Relaxed structures: BiNbO4

In BiNbO4, every Bi atom was replaced by As, Y, In or Sb. Each began in the structure of BiNbO4, and the atoms and the lattice relaxed within its symmetry.

YNbO4 (Cmmm), held on the lattice of BiNbO4, relaxed in PBEsol (VASP):
{"group": "Cmmm", "cell": {"a": 7.18, "b": 7.27, "c": 3.221}, "sites": [["Nb", "2a", 0, 0, 0], ["O", "4g", 0.2225, 0.5, 0], ["O", "4j", 0, 0.1758, 0.5], ["Y", "2c", 0, 0.5, 0.5]]}
